Relaxed structures: CuAlSSe

In CuAlSSe, one S atom in 8 was replaced by P or Cl. All runs used one cell of 32 atoms, in which the atoms and the lattice relaxed.

CuAlSSe (I212121), relaxed in HISS:
{"group": "I2_12_12_1", "cell": {"a": 5.455, "b": 5.487, "c": 10.725}, "sites": [["Al", "4c", 0, 0.25, 0.8798], ["Cu", "4c", 0, 0.25, 0.3878], ["S", "4b", 0.25, 0.4822, 0], ["Se", "4a", 0.2463, 0, 0.75]]}

P substituting for S in CuAlSSe (I212121), 1 in 8, spin-polarized, relaxed in r2SCAN:
32
Lattice="-5.4771 -5.4314 -0.0283 -5.4771 5.4314 0.0283 5.4771 -0.0562 -10.7652" pbc="T T T"
Se 1.372 -0.106 -10.73
Al -2.759 1.32 -9.362
Cu -0.026 -1.475 -9.254
Al 2.731 1.297 -9.341
Cu -0.002 4.044 -9.257
S -4.046 -2.758 -8.088
S -1.421 -0.044 -8.085
S 4.056 -0.04 -8.063
P -4.098 2.674 -8.06
Cu -0.002 1.304 -6.862
Cu -5.503 1.391 -6.894
Al -2.746 -1.381 -6.807
Al -2.759 4.027 -6.757
Se -1.399 -2.729 -5.366
Se -4.105 0.022 -5.417
Se 1.394 0.005 -5.35
Se -1.339 2.687 -5.361
Al -5.467 -1.365 -4.003
Al 0.008 -1.368 -3.991
Cu -2.749 -4.085 -3.863
Cu -2.721 1.331 -3.895
S -4.163 -2.703 -2.687
S -6.763 -0.014 -2.691
S -1.301 -0.014 -2.691
S -4.163 2.675 -2.696
Cu -8.226 -1.374 -1.548
Cu -2.721 -1.359 -1.487
Al -5.469 -4.092 -1.419
Al -5.467 1.337 -1.38
Se -6.877 -2.731 -0.045
Se -9.561 -0.033 -0.033
Se -6.816 2.716 0.006

P substituting for S in CuAlSSe (I212121), 1 in 8, spin-polarized, relaxed in PBEsol:
32
Lattice="-5.414 -5.3978 -0.0225 -5.414 5.3978 0.0225 5.414 -0.0444 -10.7714" pbc="T T T"
Se 1.362 -0.113 -10.748
Al -2.739 1.339 -9.356
Cu -0.043 -1.423 -9.285
Al 2.706 1.296 -9.345
Cu 0.004 4.024 -9.267
S -4.026 -2.732 -8.09
P 1.3 -2.732 -8.09
S -1.373 -0.024 -8.089
S 4.041 -0.043 -8.069
Cu 0.004 1.307 -6.867
Cu -5.457 1.357 -6.872
Al -2.708 -1.362 -6.812
Al -2.739 3.993 -6.778
Se -1.385 -2.739 -5.366
Se -4.052 0.046 -5.409
Se 1.382 0.038 -5.361
Se -1.321 2.65 -5.37
Al -5.396 -1.359 -3.998
Al 0.009 -1.352 -3.997
Cu -2.718 -4.059 -3.861
Cu -2.684 1.329 -3.905
S -4.082 -2.688 -2.676
S -6.712 -0.011 -2.693
S -1.315 -0.011 -2.693
S -4.082 2.666 -2.71
Cu -8.132 -1.361 -1.547
Cu -2.684 -1.351 -1.481
Al -5.405 -4.068 -1.411
Al -5.396 1.336 -1.387
Se -6.799 -2.681 -0.042
Se -9.446 -0.06 -0.025
Se -6.735 2.726 0.006

P substituting for S in CuAlSSe (I212121), 1 in 8, spin-polarized, relaxed in HISS:
32
Lattice="-5.5297 -5.4406 -0.0403 -5.5297 5.4406 0.0403 5.5297 -0.0803 -10.7086" pbc="T T T"
Se 1.374 -0.124 -10.646
Al -2.763 1.277 -9.331
Al 2.751 1.279 -9.294
Cu -0.038 -1.53 -9.19
Cu -0.006 4.028 -9.218
S -4.046 -2.781 -8.052
S -1.465 -0.073 -8.039
S 4.064 -0.048 -8.024
P -4.07 2.66 -8.011
Cu -5.568 1.41 -6.873
Al -2.778 -1.4 -6.769
Cu -0.006 1.292 -6.805
Al -2.763 4.043 -6.692
Se -4.155 0.004 -5.417
Se -1.411 -2.711 -5.342
Se 1.406 -0.038 -5.315
Se -1.346 2.713 -5.321
Al -5.52 -1.358 -3.991
Al 0.004 -1.384 -3.966
Cu -2.781 -4.094 -3.867
Cu -2.755 1.325 -3.89
S -4.241 -2.705 -2.687
S -6.795 -0.02 -2.677
S -1.278 -0.02 -2.677
S -4.241 2.664 -2.668
Cu -8.31 -1.386 -1.527
Cu -2.755 -1.365 -1.465
Al -5.525 -4.097 -1.429
Al -5.52 1.318 -1.363
Se -6.94 -2.77 -0.053
Se -9.653 -0.003 -0.039
Se -6.876 2.687 0.007

P substituting for S in CuAlSSe (I212121), 1 in 8, spin-polarized, relaxed in HSE06:
32
Lattice="-5.5425 -5.4578 -0.0391 -5.5425 5.4578 0.0391 5.5425 -0.078 -10.7465" pbc="T T T"
Se 1.381 -0.127 -10.688
Al -2.776 1.29 -9.361
Al 2.76 1.285 -9.324
Cu -0.031 -1.531 -9.222
Cu -0.006 4.045 -9.246
S -4.065 -2.787 -8.079
S -1.461 -0.069 -8.071
S 4.081 -0.048 -8.049
P -4.092 2.67 -8.04
Cu -5.573 1.414 -6.898
Al -2.783 -1.402 -6.796
Cu -0.006 1.296 -6.835
Al -2.776 4.051 -6.72
Se -1.416 -2.727 -5.359
Se -4.161 0.01 -5.432
Se 1.41 -0.027 -5.334
Se -1.35 2.713 -5.342
Al -5.534 -1.364 -4.005
Al 0.005 -1.386 -3.981
Cu -2.789 -4.108 -3.872
Cu -2.76 1.331 -3.898
S -4.243 -2.713 -2.693
S -6.818 -0.019 -2.687
S -1.289 -0.019 -2.687
S -4.243 2.674 -2.68
Cu -8.331 -1.389 -1.541
Cu -2.76 -1.37 -1.475
Al -5.537 -4.111 -1.431
Al -5.534 1.325 -1.368
Se -6.959 -2.769 -0.053
Se -9.675 -0.012 -0.039
Se -6.892 2.706 0.008

Cl substituting for S in CuAlSSe (I212121), 1 in 8, relaxed in r2SCAN (doubtful):
32
Lattice="-5.4895 -5.503 -0.0056 -5.4895 5.503 0.0056 5.4895 -0.0109 -10.7592" pbc="T T T"
Cu -0.431 -0.998 -9.662
Al -2.623 1.272 -9.448
Al 2.729 1.352 -9.351
Cu 0.052 4.093 -9.291
S -4.038 -2.76 -8.072
S 4.075 -0.059 -8.147
Cl -3.835 2.743 -8.067
S -1.415 0.043 -7.992
Al -2.76 -1.369 -6.787
Cu 0.052 1.393 -6.842
Al -2.623 4.215 -6.685
Cu -5.921 0.982 -6.476
Se -1.393 -2.708 -5.352
Se -4.095 0.009 -5.352
Se 1.388 0.006 -5.365
Se -1.339 2.732 -5.351
Al -5.478 -1.366 -3.953
Cu -2.733 -4.14 -3.874
Al 0.024 -1.368 -3.95
Cu -2.727 1.379 -3.859
S -4.161 -2.751 -2.69
S -6.802 -0.003 -2.69
S -1.306 -0.003 -2.69
S -4.161 2.746 -2.69
Cu -8.222 -1.368 -1.511
Cu -2.727 -1.384 -1.52
Al -5.465 -4.141 -1.435
Al -5.478 1.36 -1.427
Se -6.882 -2.8 -0.033
Se -9.591 -0.011 -0.015
Se -4.095 -0.014 -0.027
Se -6.828 2.765 -0.023

Cl substituting for S in CuAlSSe (I212121), 1 in 8, relaxed in PBEsol:
32
Lattice="-5.4437 -5.4695 -0.0081 -5.4437 5.4695 0.0081 5.4437 -0.0157 -10.7492" pbc="T T T"
Cu -0.42 -1.009 -9.635
Al -2.603 1.257 -9.431
Al 2.696 1.338 -9.336
Cu 0.053 4.063 -9.291
S 4.075 -0.064 -8.15
S -4.043 -2.747 -8.066
Cl -3.836 2.723 -8.058
S -1.369 0.041 -7.974
Al -2.748 -1.361 -6.787
Cu 0.053 1.383 -6.825
Al -2.602 4.189 -6.684
Cu -5.864 0.985 -6.488
Se 1.379 0.033 -5.351
Se -1.385 -2.709 -5.347
Se -4.059 0.04 -5.345
Se -1.326 2.694 -5.344
Cu -2.707 -4.106 -3.876
Al -5.432 -1.352 -3.947
Al 0.026 -1.359 -3.936
Cu -2.701 1.379 -3.859
S -4.095 -2.734 -2.693
S -6.782 -0.004 -2.687
S -1.333 -0.004 -2.687
S -4.095 2.726 -2.682
Cu -8.151 -1.371 -1.507
Cu -2.701 -1.386 -1.515
Al -5.418 -4.118 -1.447
Al -5.432 1.344 -1.428
Se -6.828 -2.768 -0.036
Se -9.509 -0.041 -0.023
Se -4.059 -0.048 -0.03
Se -6.77 2.768 -0.022

Cl substituting for S in CuAlSSe (I212121), 1 in 8, relaxed in HSE06:
32
Lattice="-5.5609 -5.5322 0.0113 -5.5609 5.5322 -0.0113 5.5609 0.0221 -10.7783" pbc="T T T"
Se -4.157 0.065 -10.776
Cu -0.493 -0.913 -9.74
Al -2.604 1.313 -9.488
Al 2.773 1.393 -9.391
Cu 0.076 4.152 -9.332
S 4.091 -0.036 -8.178
S -4.054 -2.75 -8.078
Cl -3.796 2.783 -8.089
S -1.47 0.069 -7.99
Al -2.788 -1.36 -6.777
Cu 0.076 1.413 -6.847
Al -2.604 4.252 -6.691
Cu -6.054 0.946 -6.428
Se -4.164 -0.01 -5.354
Se 1.404 -0.032 -5.391
Se -1.347 2.75 -5.361
Se -1.423 -2.701 -5.346
Al -5.557 -1.373 -3.958
Al 0.016 -1.374 -3.965
Cu -2.777 -4.17 -3.892
Cu -2.769 1.388 -3.879
S -4.251 -2.764 -2.685
S -6.863 0.006 -2.695
S -1.285 0.006 -2.695
S -4.251 2.775 -2.704
Cu -8.338 -1.351 -1.485
Cu -2.769 -1.377 -1.51
Al -5.545 -4.147 -1.413
Al -5.557 1.385 -1.431
Se -6.984 -2.82 -0.032
Se -4.164 0.021 -0.035
Se -6.908 2.794 -0.04
